FePt3B2 (Fmm2)

FePt3B2 was derived from MnNi3B2 (Fmm2; itself made from Ni2B by substitution) by replacing Mn by Fe, then replacing Ni by Pt.

Method
PBE: plane-wave DFT (VASP), gave the structure
SevenNet-l3i5: machine-learned potential, relaxed for itself

Computing times, on virtual CPUs of a shared server
Method | k-points | One run
PBE (VASP) | 12×12×12 | 3.4 min on 8 CPUs
SevenNet-l3i5 | n/a | under 1 s on 1 CPU
One run is the wall time to compute the 6-atom cell from scratch, at fixed geometry with those k-points, plus any analysis of its bands, orbitals and charges, which differs between methods.

A machine-learned potential finds that this structure, once disturbed, distorts and gains at least 117 meV per atom. The density of states is a broadened average over interpolated bands, and can be 20% or more from the value at the Fermi level itself. Bulk FePt3B2 was computed with parallel spins. At its relaxed geometry under PBE, the lower of two antiparallel starts ends within 15 meV per magnetic atom, so the true order is left open.

Structure
data_FePt3B2
_symmetry_space_group_name_H-M 'Fmm2'
_symmetry_Int_Tables_number 42
_cell_length_a 4.887
_cell_length_b 7.779
_cell_length_c 7.467
_cell_angle_alpha 90
_cell_angle_beta 90
_cell_angle_gamma 90
loop_
_atom_site_label
_atom_site_fract_x
_atom_site_fract_y
_atom_site_fract_z
B1 0.25 0.25 0.2475
Fe1 0 0 0.6791
Pt1 0 0.3248 0.4986
Pt2 0 0 0.3288

Properties
Property | PBE | SevenNet-l3i5
Formation energy (eV/atom) | 0.000 | −0.074
Spin moment per atom (μB) | 0.43 | n/a
Volume per atom (Å³) | 11.83 | 11.85
Density of states at E_F (states/eV per atom) | 0.71 | n/a

It has no band gap in PBE, and the states at the Fermi level are mainly Fe d and Pt d.

Stability
At 0 K, SevenNet-l3i5 finds it unstable, with imaginary vibration at the zone centre (down to 85i cm⁻¹).